Relaxed structures: CsAuSe

In CsAuSe, every Cs atom was replaced by K or Rb. Each began in the structure of CsAuSe, and the atoms and the lattice relaxed within its symmetry.

CsAuSe (Cmcm), relaxed in PBEsol (Quantum ESPRESSO):
{"group": "Cmcm", "cell": {"a": 7.12, "b": 8.606, "c": 6.874}, "sites": [["Au", "4a", 0, 0, 0], ["Cs", "4c", 0, 0.3671, 0.75], ["Se", "4c", 0, 0.1985, 0.25]]}

CsAuSe (Cmcm), relaxed in BEEF-vdW (VASP):
{"group": "Cmcm", "cell": {"a": 7.391, "b": 8.868, "c": 7.381}, "sites": [["Au", "4a", 0, 0, 0], ["Cs", "4c", 0, 0.3679, 0.75], ["Se", "4c", 0, 0.1873, 0.25]]}

CsAuSe (Cmcm), relaxed in LAK (VASP):
{"group": "Cmcm", "cell": {"a": 7.292, "b": 8.646, "c": 7.264}, "sites": [["Au", "4a", 0, 0, 0], ["Cs", "4c", 0, 0.3724, 0.75], ["Se", "4c", 0, 0.192, 0.25]]}

CsAuSe (Cmcm), relaxed in r2SCANh (VASP):
{"group": "Cmcm", "cell": {"a": 7.24, "b": 8.698, "c": 7.01}, "sites": [["Au", "4a", 0, 0, 0], ["Cs", "4c", 0, 0.3693, 0.75], ["Se", "4c", 0, 0.1936, 0.25]]}

KAuSe (Cmcm), relaxed in PBEsol (Quantum ESPRESSO) (doubtful: two programs disagree under PBEsol):
{"group": "Cmcm", "cell": {"a": 6.425, "b": 8.135, "c": 6.624}, "sites": [["Au", "4a", 0, 0, 0], ["K", "4c", 0, 0.3624, 0.75], ["Se", "4c", 0, 0.2178, 0.25]]}

KAuSe (Cmcm), relaxed in r2SCANh (VASP):
{"group": "Cmcm", "cell": {"a": 6.516, "b": 8.111, "c": 6.813}, "sites": [["Au", "4a", 0, 0, 0], ["K", "4c", 0, 0.3635, 0.75], ["Se", "4c", 0, 0.2138, 0.25]]}

RbAuSe (Cmcm), relaxed in BEEF-vdW (VASP):
{"group": "Cmcm", "cell": {"a": 6.984, "b": 8.518, "c": 7.274}, "sites": [["Au", "4a", 0, 0, 0], ["Rb", "4c", 0, 0.3675, 0.75], ["Se", "4c", 0, 0.1981, 0.25]]}

RbAuSe (Cmcm), relaxed in LAK (VASP):
{"group": "Cmcm", "cell": {"a": 6.875, "b": 8.264, "c": 7.233}, "sites": [["Au", "4a", 0, 0, 0], ["Rb", "4c", 0, 0.3681, 0.75], ["Se", "4c", 0, 0.2017, 0.25]]}

RbAuSe (Cmcm), relaxed in r2SCANh (VASP):
{"group": "Cmcm", "cell": {"a": 6.839, "b": 8.377, "c": 6.896}, "sites": [["Au", "4a", 0, 0, 0], ["Rb", "4c", 0, 0.3667, 0.75], ["Se", "4c", 0, 0.2044, 0.25]]}

RbAuSe (Cmcm), held on the lattice of CsAuSe, relaxed in HSE06 (VASP):
{"group": "Cmcm", "cell": {"a": 7.312, "b": 8.777, "c": 7.181}, "sites": [["Au", "4a", 0, 0, 0], ["Rb", "4c", 0, 0.3513, 0.75], ["Se", "4c", 0, 0.1873, 0.25]]}

RbAuSe (Cmcm), held on the lattice of CsAuSe, relaxed in PBEsol (Quantum ESPRESSO):
{"group": "Cmcm", "cell": {"a": 7.12, "b": 8.605, "c": 6.874}, "sites": [["Au", "4a", 0, 0, 0], ["Rb", "4c", 0, 0.3539, 0.75], ["Se", "4c", 0, 0.1988, 0.25]]}

RbAuSe (Cmcm), held on the lattice of CsAuSe, relaxed in BEEF-vdW (VASP):
{"group": "Cmcm", "cell": {"a": 7.39, "b": 8.868, "c": 7.384}, "sites": [["Au", "4a", 0, 0, 0], ["Rb", "4c", 0, 0.3555, 0.75], ["Se", "4c", 0, 0.188, 0.25]]}

RbAuSe (Cmcm), held on the lattice of CsAuSe, relaxed in r2SCANh (VASP):
{"group": "Cmcm", "cell": {"a": 7.242, "b": 8.712, "c": 6.99}, "sites": [["Au", "4a", 0, 0, 0], ["Rb", "4c", 0, 0.3543, 0.75], ["Se", "4c", 0, 0.1943, 0.25]]}
